Relaxed structures: Pd6Te

In Pd6Te, every Te atom was replaced by S or Se. Each began in the structure of Pd6Te, and the atoms and the lattice relaxed within its symmetry.

Pd6Te (R-3m), unstable to distortion according to a learned potential, relaxed in PBEsol (VASP):
{"group": "R-3m", "cell": {"a": 4.445, "c": 18.993}, "sites": [["Pd", "6c", 0, 0, 0.1408], ["Pd", "6c", 0, 0, 0.2879], ["Pd", "6c", 0, 0, 0.4328], ["Te", "3a", 0, 0, 0]]}

Pd6Te (R-3m), unstable to distortion according to a learned potential, relaxed in mBEEF (VASP):
{"group": "R-3m", "cell": {"a": 4.461, "c": 18.996}, "sites": [["Pd", "6c", 0, 0, 0.1388], ["Pd", "6c", 0, 0, 0.2887], ["Pd", "6c", 0, 0, 0.4329], ["Te", "3a", 0, 0, 0]]}

Pd6S (R-3m), unstable to distortion according to a learned potential, relaxed in PBEsol (VASP):
{"group": "R-3m", "cell": {"a": 4.352, "c": 18.557}, "sites": [["Pd", "6c", 0, 0, 0.1358], ["Pd", "6c", 0, 0, 0.2906], ["Pd", "6c", 0, 0, 0.4325], ["S", "3a", 0, 0, 0]]}

Pd6S (R-3m), unstable to distortion according to a learned potential, relaxed in mBEEF (VASP):
{"group": "R-3m", "cell": {"a": 4.392, "c": 18.545}, "sites": [["Pd", "6c", 0, 0, 0.1331], ["Pd", "6c", 0, 0, 0.2899], ["Pd", "6c", 0, 0, 0.4327], ["S", "3a", 0, 0, 0]]}

Pd6Se (R-3m), relaxed in PBEsol (VASP):
{"group": "R-3m", "cell": {"a": 4.385, "c": 18.8}, "sites": [["Pd", "6c", 0, 0, 0.1395], ["Pd", "6c", 0, 0, 0.2898], ["Pd", "6c", 0, 0, 0.4327], ["Se", "3a", 0, 0, 0]]}

Pd6Se (R-3m), relaxed in mBEEF (VASP):
{"group": "R-3m", "cell": {"a": 4.404, "c": 18.812}, "sites": [["Pd", "6c", 0, 0, 0.1375], ["Pd", "6c", 0, 0, 0.2903], ["Pd", "6c", 0, 0, 0.433], ["Se", "3a", 0, 0, 0]]}

Pd6Se (R-3m), held on the lattice of Pd6Te, relaxed in r2SCAN (VASP):
{"group": "R-3m", "cell": {"a": 4.492, "c": 19.168}, "sites": [["Pd", "6c", 0, 0, 0.1387], ["Pd", "6c", 0, 0, 0.2893], ["Pd", "6c", 0, 0, 0.433], ["Se", "3a", 0, 0, 0]]}

Pd6Se (R-3m), held on the lattice of Pd6Te, relaxed in PBEsol (VASP):
{"group": "R-3m", "cell": {"a": 4.445, "c": 18.993}, "sites": [["Pd", "6c", 0, 0, 0.1392], ["Pd", "6c", 0, 0, 0.2899], ["Pd", "6c", 0, 0, 0.433], ["Se", "3a", 0, 0, 0]]}

Pd6Se (R-3m), held on the lattice of Pd6Te, relaxed in mBEEF (VASP):
{"group": "R-3m", "cell": {"a": 4.461, "c": 18.998}, "sites": [["Pd", "6c", 0, 0, 0.1367], ["Pd", "6c", 0, 0, 0.2906], ["Pd", "6c", 0, 0, 0.4333], ["Se", "3a", 0, 0, 0]]}
